Tetragonal MgNiGa5 from first principles

MgNiGa5 was built from ScNiGa5 (P4/mmm) by replacing Sc by Mg.

The geometry is from PBEsol (420 eV cutoff) under symmetry constraints. Values from the machine-learned potential SevenNet-0 follow a separate relaxation.

Computing times, on virtual CPUs of a shared Intel Xeon server
Method | k-points | One run
PBEsol | 9×9×6 | 60 s on 1 CPU
r2SCAN | 9×9×6 | 54 s on 1 CPU
SevenNet-0 | n/a | under 1 s on 1 CPU
PBEsol+DMFT (w2dynamics) | 10×10×6 | not given
One run is the wall time to compute the 7-atom cell from scratch, at fixed geometry with those k-points, plus any analysis of its bands, orbitals and charges, which differs between methods. DMFT's k-points and times are for primitive cells, which can have fewer atoms, and one run covers its bands and all the iterations of its loop.

A machine-learned potential finds that this structure, once disturbed, distorts and gains at least 9 meV per atom. The properties listed below are for a state with no moment on Ni. The density of states is a broadened average over interpolated bands, and can be 20% or more from the value at the Fermi level itself.

The crystal is tetragonal (P4/mmm). Its primitive cell in JSON:
{"lattice_angstrom": [[4.1363, 0.0, 0.0], [0.0, 4.1363, 0.0], [0.0, 0.0, 6.6335]], "species": ["Mg", "Ni", "Ga", "Ga", "Ga", "Ga", "Ga"], "fractional": [[0.0, 0.0, 0.0], [0.0, 0.0, 0.5], [0.5, 0.5, 0.0], [0.0, 0.5, 0.2994], [0.0, 0.5, 0.7006], [0.5, 0.0, 0.2994], [0.5, 0.0, 0.7006]]}

Property | Method and value
Formation energy (eV/atom) | PBEsol gives −0.192, SevenNet-0 gives −0.200
Volume per atom (Å³) | PBEsol gives 16.21, SevenNet-0 gives 17.01
Bulk modulus (GPa) | PBEsol gives 76, SevenNet-0 gives 64
Density of states at E_F (states/eV per atom) | PBEsol gives 0.38
Shear modulus (GPa) | PBEsol gives 14, SevenNet-0 gives 10
Highest phonon at Γ (cm⁻¹) | PBEsol gives 248, SevenNet-0 gives 227

It has no band gap in PBEsol, and the states at the Fermi level are mainly Ga p and Ga s. Dynamical mean-field theory (PBEsol+DMFT in w2dynamics; U = 8.5 eV and J = 0.93 eV on Ni d) describes the paramagnet at 600 K. Such results depend on U and J. The paramagnet is a Fermi liquid. It has a mass enhancement of 1.1 and no large unscreened d moment.

At 0 K, PBEsol finds no imaginary vibration at the zone centre, though SevenNet-0 finds it unstable, with imaginary vibration in a supercell of 56 atoms (down to 47i cm⁻¹).